Orthorhombic Cd8O5SeTe2 from first principles

This crystal was derived from Cd8S5SeTe2 (Pmm2; itself made from CdS by substitution) by replacing S by O.

r2SCAN: meta-GGA DFT (VASP), gave the structure
PBEsol: plane-wave DFT (VASP), relaxed for itself

Computing times, on virtual CPUs of a shared Intel Xeon server
Method | k-points | One run
r2SCAN (VASP) | 7×4×3 | not given
r2SCAN (GPAW) | 7×4×3 | 10 min on 8 CPUs
PBEsol (VASP) | 7×4×3 | not given
HSE06 (VASP) | 4×2×2 | not given
One run is the wall time to compute the 16-atom cell from scratch, at fixed geometry with those k-points, plus any analysis of its bands, orbitals and charges, which differs between methods.

The density of states is a broadened average over interpolated bands, and can be 20% or more from the value at the Fermi level itself.

data_Cd8O5SeTe2
_symmetry_space_group_name_H-M 'Pmm2'
_symmetry_Int_Tables_number 25
_cell_length_a 4.148
_cell_length_b 8.377
_cell_length_c 9.659
_cell_angle_alpha 90
_cell_angle_beta 90
_cell_angle_gamma 90
loop_
_atom_site_label
_atom_site_fract_x
_atom_site_fract_y
_atom_site_fract_z
O1 0 0.2604 0.6518
O2 0.5 0 0.8192
O3 0.5 0.5 0.8075
O4 0.5 0.5 0.4343
Se1 0.5 0 0.4161
Cd1 0 0 0.9287
Cd2 0.5 0.2886 0.2966
Cd3 0 0 0.5788
Cd4 0 0.5 0.5453
Cd5 0.5 0.2495 0.7331
Cd6 0 0.5 0.8988
Te1 0 0.2623 0.1042

Property | r2SCAN | PBEsol
Formation energy (eV/atom) | −0.865 | −0.703
Volume per atom (Å³) | 20.97 | 20.66
Density of states within 0.4 eV of E_F (states/eV per atom) | 0.10 | 0.12

It has no band gap in r2SCAN, and the states at the Fermi level are mainly Te p. The machine-learned potential SevenNet-0 has no result, as it relaxes the crystal to another structure.